Ir6PtNi (P-6m2)

This crystal was derived from Co6PtNi (P-6m2; itself made from Co3Ni by substitution) by replacing Co by Ir.

How was it computed?
PBEsol: plane-wave DFT (VASP), gave the structure
MACE-MPA-0: machine-learned potential, relaxed for itself

Computing times, on virtual CPUs of a shared AMD EPYC server
Method | k-points | One run
PBEsol (VASP) | 8×8×9 | 3.9 min on 1 CPU
r2SCAN (VASP) | 8×8×9 | 6.6 min on 2 CPUs
MACE-MPA-0 | n/a | under 1 s on 1 CPU
One run is the wall time to compute the 8-atom cell from scratch, at fixed geometry with those k-points, plus any analysis of its bands, orbitals and charges, which differs between methods.

The properties listed below are for a state with no moment on Ni. The density of states is a broadened average over interpolated bands, and can be 20% or more from the value at the Fermi level itself.

Where are the atoms?
The crystal is hexagonal (P-6m2). Its primitive cell in extended XYZ format, in Å:
8
Lattice="2.7056 0 4.6862 2.7056 0 -4.6862 0 4.3799 0" pbc="T T T"
Ir 1.347 0 -0.778
Ir 2.706 2.19 3.092
Ir 1.381 2.19 0.797
Ir 4.031 2.19 0.797
Ir 2.706 0 -3.131
Ir 4.064 0 -0.778
Ni 2.706 0 1.562
Pt 2.706 2.19 -1.562

What does the calculation predict?
Formation energy (eV/atom): PBEsol gives 0.154, MACE-MPA-0 gives 0.111
Volume per atom (Å³): PBEsol gives 13.88, MACE-MPA-0 gives 14.28
Bulk modulus (GPa): MACE-MPA-0 gives 326
Density of states at E_F (states/eV per atom): PBEsol gives 1.71

It has no band gap in PBEsol, and the states at the Fermi level are mainly Ir d.

What is known of its stability?
At 0 K, MACE-MPA-0 finds no imaginary vibration in a supercell of 64 atoms. In PBEsol it is unstable against its elements.